Crystal record: Eu2SrGe3O9 (C2/c)

The starting structure is that of SrGeO3 (C2/c), with the Sr on one of its sites replaced by Eu.

Method
VASP relaxed the atoms and the lattice in PBE+U, with PBE PAW potentials (O, Ge_d, Sr_sv, Eu), a 520 eV cutoff, Gaussian smearing of 0.05 eV, U = 6 eV on Eu f and 4×4×2 k-points along the computed cell's own vectors. The spins are collinear and spin–orbit coupling is left out, so no moment has an orbital part. An atom's moment is the part within a sphere round it, so the atoms' moments needn't add up to the cell's. In a test, a search of spin orders like the one below ended with antiparallel spins for three in four known antiferromagnets, and with parallel ones for seven in eight ferromagnets.

Computing times, on virtual CPUs of a shared server
Method | k-points | Work | Runs | Total CPU time
PBE+U (VASP) | 4×4×2 | 1 cell of 30 atoms, relaxed | 5 | 22 h
A total includes any relaxation, mostly from another method's geometry, and further runs for band edges, spin states, other properties or references, whose cells and meshes can differ.

The PBE+U formation energy is against the pure elements, each relaxed by the same method. It includes the fitted corrections of Wang et al. (2021) that the Materials Project uses: −0.687 eV for each O. In a test on known compounds, such values lay typically 0.05 eV per atom from measured enthalpies, and over 0.18 in one case of ten. It doesn't show whether the crystal is stable against other compounds.

Structure
The crystal is monoclinic (C2/c). Its 30-atom cell in fractional coordinates:
a, b, c = 7.357, 7.357, 11.388 Å; α, β, γ = 108.4°, 108.4°, 60.14°
O 0.6513 0.3487 0.25
O 0.3487 0.6513 0.75
O 0.011 0.8873 0.1008
O 0.1127 0.989 0.3992
O 0.989 0.1127 0.8992
O 0.8873 0.011 0.6008
O 0.1839 0.5825 0.2514
O 0.4175 0.8161 0.2486
O 0.8161 0.4175 0.7486
O 0.5825 0.1839 0.7514
O 0.3685 0.1772 0.1047
O 0.8228 0.6315 0.3953
O 0.2794 0.4684 0.9043
O 0.5316 0.7206 0.5957
O 0.7206 0.5316 0.0957
O 0.4684 0.2794 0.4043
O 0.1772 0.3685 0.6047
O 0.6315 0.8228 0.8953
Ge 0.1577 0.8423 0.25
Ge 0.8423 0.1577 0.75
Ge 0.4184 0.3228 0.2537
Ge 0.6772 0.5816 0.2463
Ge 0.5816 0.6772 0.7463
Ge 0.3228 0.4184 0.7537
Sr 0.5 0 0.5
Sr 0 0.5 0
Eu 0.6717 0.1548 0.0007
Eu 0.8452 0.3283 0.4993
Eu 0.3283 0.8452 0.9993
Eu 0.1548 0.6717 0.5007

Spin moments in μB, in the same order of atoms:
PBE+U: −0.01 −0.01 −0.01 −0.01 −0.01 −0.01 0.00 0.00 0.00 0.00 −0.01 −0.01 −0.01 −0.01 −0.01 −0.01 −0.01 −0.01 0.00 0.00 0.00 0.00 0.00 0.00 0.00 0.00 6.73 6.73 6.73 6.73

Results
Net spin moment of the 30-atom cell: PBE+U gives 28.00 μB
Formation energy: PBE+U gives −2.715 eV/atom
Volume: PBE+U gives 16.59 Å³ per atom

In PBE+U the state given has parallel spins, and a gap at the computed k-points. Its spins started with sizes of 7 μB on Eu. The crystal was first relaxed from a start with parallel spins, and two other patterns of signs were then tried at that geometry. The first state is the one given. The nearest other had antiparallel spins that cancel, and lay within 1 meV per atom of Eu of it, above or below. So small a difference leaves the true order open. The relaxation kept the symmetry of the atoms and their starting spins. Any distortions of under 0.02 Å were then averaged out.